Relaxed structures: MgAl2H8

Sheets with different numbers of (0001) layers were taken from layered MgAl2H8, stacked as in the bulk. Indices refer to the conventional cell of the ordered crystal (P-3m1). Each sheet stands free in vacuum, and its atoms and in-plane lattice relaxed.

MgAl2H8 (P-3m1), relaxed in PBE+D3(BJ) (GPAW) (doubtful):
{"group": "P-3m1", "cell": {"a": 5.179, "c": 5.67}, "sites": [["Al", "2d", "1/3", "2/3", 0.6921], ["H", "2d", "1/3", "2/3", 0.4087], ["H", "6i", 0.1662, 0.3324, 0.8], ["Mg", "1a", 0, 0, 0]]}

A sheet of MgAl2H8 (P-3m1), 1 layer, relaxed in PBE+D3(BJ) (GPAW):
11
Lattice="5.1769 0 0 -2.5885 4.4833 0 0 0 19.7007" pbc="T T F"
H 0 2.989 6.44
Al 0 2.989 8.026
H 0 1.501 8.7
H -1.288 3.733 8.7
H 1.288 3.733 8.7
Mg 0 0 9.85
H 1.3 0.751 11.001
H 3.877 0.751 11.001
H 2.588 2.982 11.001
Al 2.588 1.494 11.675
H 2.588 1.494 13.261

A sheet of MgAl2H8 (P-3m1), 3 layers, relaxed in PBE+D3(BJ) (GPAW):
33
Lattice="5.1692 0 0 -2.5846 4.4766 0 0 0 31.0841" pbc="T T F"
H 0 2.984 6.407
Al 0 2.984 7.993
H 0 1.495 8.659
H -1.29 3.729 8.659
H 1.29 3.729 8.659
Mg 0 0 9.811
H 1.288 0.743 10.959
H 3.882 0.743 10.959
H 2.585 2.99 10.959
Al 2.585 1.492 11.58
H 0 2.984 12.179
H 2.585 1.492 13.188
Al 0 2.984 13.786
H 0 1.486 14.402
H -1.297 3.733 14.402
H 1.297 3.733 14.402
Mg 0 0 15.542
H 1.287 0.743 16.682
H 3.882 0.743 16.682
H 2.585 2.99 16.682
Al 2.585 1.492 17.298
H 0 2.984 17.897
H 2.585 1.492 18.905
Al 0 2.984 19.504
H 0 1.487 20.125
H -1.297 3.733 20.125
H 1.297 3.733 20.125
Mg 0 0 21.273
H 1.294 0.747 22.425
H 3.875 0.747 22.425
H 2.585 2.982 22.425
Al 2.585 1.492 23.091
H 2.585 1.492 24.677
